Relaxed structures: MgIrRhAl

One point defect at a time was put into MgIrRhAl: Ir-on-Mg antisite; Ir-on-Rh antisite; Al-on-Ir antisite. The perfect cell has 32 atoms. Its lattice was held, and the atoms relaxed.

A neutral Ir-on-Mg antisite in MgIrRhAl (F-43m), 32-atom cell, relaxed in r2SCAN:
{"group": "F-43m", "cell": {"a": 12.101}, "sites": [["Al", "4c", 0.25, 0.25, 0.25], ["Al", "4d", 0.25, 0.25, 0.75], ["Al", "24f", 0, 0, 0.2511], ["Ir", "4a", 0, 0, 0], ["Ir", "16e", 0.1232, 0.1232, 0.8768], ["Ir", "16e", 0.1255, 0.1255, 0.3745], ["Mg", "4b", 0, 0, 0.5], ["Mg", "24g", 0.0005, 0.25, 0.75], ["Rh", "16e", 0.1254, 0.1254, 0.1254], ["Rh", "16e", 0.1261, 0.1261, 0.6261]]}

A neutral Ir-on-Mg antisite in MgIrRhAl (F-43m), 32-atom cell, relaxed in PBEsol:
{"group": "F-43m", "cell": {"a": 12.077}, "sites": [["Al", "4c", 0.25, 0.25, 0.25], ["Al", "4d", 0.25, 0.25, 0.75], ["Al", "24f", 0, 0, 0.2513], ["Ir", "4a", 0, 0, 0], ["Ir", "16e", 0.1231, 0.1231, 0.8769], ["Ir", "16e", 0.1255, 0.1255, 0.3745], ["Mg", "4b", 0, 0, 0.5], ["Mg", "24g", 0.0005, 0.25, 0.75], ["Rh", "16e", 0.1251, 0.1251, 0.1251], ["Rh", "16e", 0.1262, 0.1262, 0.6262]]}

A neutral Ir-on-Rh antisite in MgIrRhAl (F-43m), 32-atom cell, relaxed in r2SCAN:
{"group": "F-43m", "cell": {"a": 12.101}, "sites": [["Al", "16e", 0.1252, 0.1252, 0.3748], ["Al", "16e", 0.1253, 0.1253, 0.8747], ["Ir", "4a", 0, 0, 0], ["Ir", "4b", 0, 0, 0.5], ["Ir", "4d", 0.25, 0.25, 0.75], ["Ir", "24g", 0, 0.25, 0.75], ["Mg", "16e", 0.1244, 0.1244, 0.6244], ["Mg", "16e", 0.125, 0.125, 0.125], ["Rh", "4c", 0.25, 0.25, 0.25], ["Rh", "24f", 0, 0, 0.2499]]}

A neutral Ir-on-Rh antisite in MgIrRhAl (F-43m), 32-atom cell, relaxed in PBEsol:
{"group": "F-43m", "cell": {"a": 12.077}, "sites": [["Al", "16e", 0.1252, 0.1252, 0.8748], ["Al", "16e", 0.1252, 0.1252, 0.3748], ["Ir", "4a", 0, 0, 0], ["Ir", "4b", 0, 0, 0.5], ["Ir", "4d", 0.25, 0.25, 0.75], ["Ir", "24g", 0.0001, 0.25, 0.75], ["Mg", "16e", 0.1244, 0.1244, 0.6244], ["Mg", "16e", 0.125, 0.125, 0.125], ["Rh", "4c", 0.25, 0.25, 0.25], ["Rh", "24f", 0, 0, 0.2499]]}

A neutral Al-on-Ir antisite in MgIrRhAl (F-43m), 32-atom cell, relaxed in r2SCAN:
{"group": "F-43m", "cell": {"a": 12.101}, "sites": [["Al", "4a", 0, 0, 0], ["Al", "16e", 0.125, 0.125, 0.375], ["Al", "16e", 0.1306, 0.1306, 0.8694], ["Ir", "4b", 0, 0, 0.5], ["Ir", "24g", 0.0004, 0.25, 0.75], ["Mg", "16e", 0.1238, 0.1238, 0.6238], ["Mg", "16e", 0.1285, 0.1285, 0.1285], ["Rh", "4c", 0.25, 0.25, 0.25], ["Rh", "4d", 0.25, 0.25, 0.75], ["Rh", "24f", 0, 0, 0.2429]]}

A neutral Al-on-Ir antisite in MgIrRhAl (F-43m), 32-atom cell, relaxed in PBEsol:
{"group": "F-43m", "cell": {"a": 12.077}, "sites": [["Al", "4a", 0, 0, 0], ["Al", "16e", 0.125, 0.125, 0.375], ["Al", "16e", 0.1307, 0.1307, 0.8693], ["Ir", "4b", 0, 0, 0.5], ["Ir", "24g", 0.0003, 0.25, 0.75], ["Mg", "16e", 0.1239, 0.1239, 0.6239], ["Mg", "16e", 0.1284, 0.1284, 0.1284], ["Rh", "4c", 0.25, 0.25, 0.25], ["Rh", "4d", 0.25, 0.25, 0.75], ["Rh", "24f", 0, 0, 0.2433]]}
